Cs3RbBr4 (Cmmm)

The starting structure is a calculated one from the Alexandria database (agm003559573).

How was it computed?
Our DFT code relaxed the cell in r2SCAN, with our DFT code's soft PAW datasets, plane waves to 500 eV, Gaussian smearing of 0.02 eV. That geometry also served for the hybrid HSE06 (VASP). A copy was also relaxed with PBEsol (our DFT code).

Computing times, on virtual CPUs of a shared Intel Xeon server
Method | k-points | One run
r2SCAN (our DFT code) | 3×3×6 | 2.7 min on 1 CPU
PBEsol (our DFT code) | 3×3×6 | 81 s on 1 CPU
revTPSS (VASP) | 3×3×6 | not given
TASK (GPAW) | 3×3×6 | not given
DD-RSH-CAM (VASP) | 2×2×3 | not given
HSE06 (VASP) | 2×2×3 | not given
HSE06+BSE (VASP) | 3×3×5 | not given
One run is the wall time to compute the 8-atom cell from scratch, at fixed geometry with those k-points, plus any analysis of its bands, orbitals and charges, which differs between methods. One run of DD-RSH-CAM (VASP) leaves out the run for its permittivity. The time of a method with +BSE in its name includes its semilocal bands and screening, but not the run whose gap it borrows.

The formation energy's elemental references include the Br2 molecule.

What does the calculation predict?
Band gap (eV): r2SCAN gives 4.86, HSE06 gives 5.43, PBEsol gives 4.27
Formation energy (eV/atom): r2SCAN gives −2.104, PBEsol gives −1.890
Volume per atom (Å³): r2SCAN gives 47.12, PBEsol gives 44.97
Mean static permittivity: r2SCAN gives 5.2, PBEsol gives 5.8
Bulk modulus (GPa): PBEsol gives 13
Harmonic-mean electron mass (m_e): r2SCAN gives 0.388, PBEsol gives 0.366

In r2SCAN the gap is direct; the valence edge is mainly Br p. The hybrid DD-RSH-CAM in the program VASP disagrees on the band gap, giving 7.59 eV. TASK in the program GPAW disagrees on the band gap, giving 7.57 eV. Excitons were added by the Bethe-Salpeter equation (HSE06+BSE, in VASP), on PBEsol bands moved rigidly to the gap of HSE06. The equation's k-mesh and limited bands can put its refractive index 5% off, or 10% near the absorption edge. HSE06's gap is often 1 to 3 eV too narrow in a wide-gap crystal, and about 1 eV in a thin film, which puts the excitons too low by as much, and an index up to 15% too high. In HSE06+BSE, the mean refractive index at 589 nm is 1.78.

What is known of its stability?
At 0 K, r2SCAN finds no imaginary vibration at the zone centre, though PBEsol in the program VASP finds a vibration that is very soft or unstable.

Where are the atoms?
The crystal is orthorhombic (Cmmm). Its primitive cell in POSCAR format:
Cs3RbBr4
1.0
0 5.1132 -7.2236
0 5.1132 7.2236
5.1034 0 0
Br Rb Cs
4 1 3
Direct
0.2599 0.2599 0.5
0.7401 0.7401 0.5
0.7447 0.2553 0
0.2553 0.7447 0
0.5 0.5 0
0 0 0
0 0.5 0.5
0.5 0 0.5

Cs has 6 Br at 3.61 to 3.69 Å; Rb has 6 Br at 3.54 Å.